Relaxed structures: NaAgO

In NaAgO, every Na atom was replaced by K, Cu, In or Au. Each began in the structure of NaAgO, and the atoms and the lattice relaxed within its symmetry.

CuAgO (F-43m), unstable to distortion according to a learned potential, relaxed in PBE (VASP):
{"group": "F-43m", "cell": {"a": 5.505}, "sites": [["Ag", "4d", 0.25, 0.25, 0.75], ["Cu", "4c", 0.25, 0.25, 0.25], ["O", "4a", 0, 0, 0]]}

InAgO (F-43m), held on the lattice of NaAgO, relaxed in PBE (VASP):
{"group": "F-43m", "cell": {"a": 5.698}, "sites": [["Ag", "4d", 0.25, 0.25, 0.75], ["In", "4c", 0.25, 0.25, 0.25], ["O", "4a", 0, 0, 0]]}
